Relaxed structures: TiTa2Mo

The Ti and Mo atoms of TiTa2Mo were arranged in different patterns on the sites that they share. All patterns used one cell of 16 atoms with 8 of these sites, and the atoms and the lattice relaxed.

TiTa2Mo (P42/mmc), relaxed in PBEsol (VASP):
{"group": "P4_2/mmc", "cell": {"a": 6.431, "c": 6.43}, "sites": [["Mo", "2b", 0.5, 0.5, 0], ["Mo", "2d", 0, 0.5, 0.5], ["Ta", "8n", 0.2549, 0.2549, 0.25], ["Ti", "2a", 0, 0, 0], ["Ti", "2c", 0, 0.5, 0]]}

TiTa2Mo (Pm-3m), relaxed in PBEsol (VASP):
{"group": "Pm-3m", "cell": {"a": 6.434}, "sites": [["Mo", "1b", 0.5, 0.5, 0.5], ["Mo", "3c", 0, 0.5, 0.5], ["Ta", "8g", 0.255, 0.255, 0.255], ["Ti", "1a", 0, 0, 0], ["Ti", "3d", 0, 0, 0.5]]}
